Relaxed structures: Zn5Se2Te3

Films of Zn5Se2Te3 with (11-20) faces were cut to different thicknesses. Each has the bulk's composition, and bare surfaces. Indices refer to the conventional cell of the ordered crystal (R3m). On the cubic axes of the simpler crystal in which Se and Te aren't told apart, (11-20) is of the type {110}. The in-plane lattice was held at the bulk's, and all atoms relaxed.

The (11-20) surface of Zn5Se2Te3 (R3m), 4.3 Å film, relaxed in PBE (VASP):
20
Lattice="17.4928 0 0 -1.0334 7.2915 0 0 0 15.1259" pbc="T T F"
Te 9.397 2.392 6.175
Te 12.536 5.451 6.192
Te 5.24 6.627 6.172
Se 16.667 1.019 6.492
Se 2.179 3.753 6.477
Zn 8.575 0.105 7.192
Zn 11.704 3.162 7.182
Zn 14.857 6.117 7.222
Zn 1.387 1.605 7.306
Zn 4.385 4.403 7.28
Zn 4.902 0.758 7.846
Zn 0.87 5.251 7.82
Zn 15.374 2.471 7.904
Zn 8.059 3.751 7.934
Zn 11.188 6.808 7.944
Se 2.696 0.107 8.649
Se 16.15 4.665 8.634
Te 13.053 1.806 8.934
Te 5.756 2.981 8.954
Te 8.88 6.038 8.951

The (11-20) surface of Zn5Se2Te3 (R3m), 6.4 Å film, relaxed in PBE (VASP):
30
Lattice="17.4928 0 0 -1.0334 7.2915 0 0 0 17.2519" pbc="T T F"
Te 9.251 2.57 6.231
Te 5.003 6.882 6.242
Te 12.493 5.541 6.251
Se 16.607 1.073 6.501
Se 1.973 3.916 6.493
Zn 8.507 0.155 6.883
Zn 11.717 3.132 6.872
Zn 4.279 4.484 6.94
Zn 14.929 6.078 7.031
Zn 1.398 1.629 7.072
Se 2.642 0.173 8.626
Zn 5.154 0.462 8.626
Te 13.082 1.742 8.626
Zn 15.751 2.073 8.626
Te 5.714 3.085 8.626
Zn 8.4 3.43 8.626
Se 16.133 4.631 8.626
Zn 1.139 4.927 8.626
Te 8.88 6.07 8.626
Zn 11.575 6.391 8.626
Zn 1.398 1.629 10.18
Zn 14.929 6.078 10.221
Zn 4.279 4.484 10.312
Zn 8.507 0.155 10.369
Zn 11.717 3.132 10.379
Se 16.607 1.073 10.751
Se 1.973 3.916 10.758
Te 9.251 2.57 11.021
Te 12.493 5.541 11.001
Te 5.003 6.882 11.01

The (11-20) surface of Zn5Se2Te3 (R3m), 8.5 Å film, relaxed in PBE (VASP):
40
Lattice="17.4928 0 0 -1.0334 7.2915 0 0 0 19.3778" pbc="T T F"
Te 9.26 2.565 6.139
Te 4.988 6.877 6.148
Te 12.532 5.534 6.166
Se 16.603 1.08 6.546
Se 1.962 3.911 6.524
Zn 8.45 0.2 6.922
Zn 11.681 3.186 6.93
Zn 4.248 4.537 7.023
Zn 14.896 6.107 7.149
Zn 1.36 1.658 7.222
Zn 5.084 0.539 8.438
Zn 8.319 3.502 8.428
Zn 11.475 6.483 8.398
Zn 15.673 2.161 8.551
Zn 1.099 4.998 8.557
Te 8.824 6.116 8.649
Se 2.609 0.21 8.728
Te 13.02 1.798 8.691
Te 5.667 3.129 8.689
Se 16.107 4.679 8.724
Se 2.092 3.856 10.649
Se 16.624 1.034 10.654
Te 9.341 2.471 10.729
Te 12.504 5.444 10.687
Te 5.15 6.775 10.689
Zn 1.616 1.352 10.82
Zn 15.156 5.807 10.826
Zn 4.568 4.184 10.94
Zn 7.802 7.148 10.949
Zn 11.992 2.837 10.979
Zn 15.412 2.461 12.229
Zn 0.843 5.304 12.156
Zn 4.764 0.891 12.355
Zn 11.164 6.832 12.448
Zn 7.934 3.846 12.455
Se 16.086 4.725 12.832
Se 2.479 0.265 12.854
Te 13.049 1.888 13.212
Te 5.505 3.231 13.23
Te 8.744 6.211 13.239
